Relaxed structures: GeO2

Films of GeO2 with (001) faces were cut to different thicknesses. Each has the bulk's composition, and bare surfaces. The in-plane lattice was held at the bulk's, and all atoms relaxed.

The (001) surface of GeO2 (P42/mnm), 5.8 Å film, relaxed in PBEsol (GPAW):
12
Lattice="4.4351 0 0 0 4.4351 0 0 0 17.3304" pbc="T T F"
O 1.109 1.109 5.756
O 3.326 3.326 5.756
Ge 0 0 6.665
Ge 2.218 2.218 6.665
O 3.326 1.109 7.57
O 1.109 3.326 7.57
O 1.109 1.109 9.76
O 3.326 3.326 9.76
Ge 0 0 10.665
Ge 2.218 2.218 10.665
O 3.326 1.109 11.574
O 1.109 3.326 11.574
